Trigonal Fe5Ni3Pt2 from first principles

Fe5Ni3Pt2 was modelled from Fe5Co3Pt2 (R-3m; itself made from CoFe by substitution) by replacing Co by Ni.

How was it computed?
Quantum ESPRESSO relaxed the cell in PBE, with SPMS 1.0 norm-conserving PBE pseudopotentials, cutoffs of 80 Ry for the orbitals and 320 Ry for the density, and Gaussian smearing of 0.1 eV. That geometry also served for r2SCAN (VASP). A copy was also relaxed with the machine-learned potential PET-OMat-S.

Computing times, on virtual CPUs of a shared server
Method | k-points | One run
PBE (Quantum ESPRESSO) | 9×9×9 | 10 min on 16 CPUs
r2SCAN (VASP) | 9×9×9 | not given
PET-OMat-S | n/a | 1.3 s on 1 CPU
One run is the wall time to compute the 10-atom cell from scratch, at fixed geometry with those k-points, plus any analysis of its bands, orbitals and charges, which differs between methods.

A machine-learned potential finds that this structure, once disturbed, distorts and gains at least 156 meV per atom. The density of states is a broadened average over interpolated bands, and can be 20% or more from the value at the Fermi level itself. The spins were started parallel, and another order may lie lower.

Where are the atoms?
data_Fe5Ni3Pt2
_symmetry_space_group_name_H-M 'R-3m'
_symmetry_Int_Tables_number 166
_cell_length_a 4.173
_cell_length_b 4.173
_cell_length_c 25.57
_cell_angle_alpha 90
_cell_angle_beta 90
_cell_angle_gamma 120
loop_
_atom_site_label
_atom_site_fract_x
_atom_site_fract_y
_atom_site_fract_z
Fe1 0 0 0.4052
Fe2 0 0 0
Fe3 0 0 0.1937
Ni1 0 0 0.0982
Ni2 0 0 0.5
Pt1 0 0 0.2937

What does the calculation predict?
Property | Method and value
Formation energy (eV/atom) | PBE gives 0.003, PET-OMat-S gives 0.030
Spin moment per atom (μB) | PBE gives 1.76, r2SCAN gives 1.87
Volume per atom (Å³) | PBE gives 12.86, PET-OMat-S gives 12.68
Density of states at E_F (states/eV per atom) | PBE gives 1.32, r2SCAN gives 1.06

It has no band gap in PBE, and the states at the Fermi level are mainly Fe d and Ni d. The force field EAM disagrees on the volume per atom, giving 11.65 Å³.

What is known of its stability?
At 0 K, PET-OMat-S finds it unstable, with imaginary vibration at the zone centre (down to 88i cm⁻¹).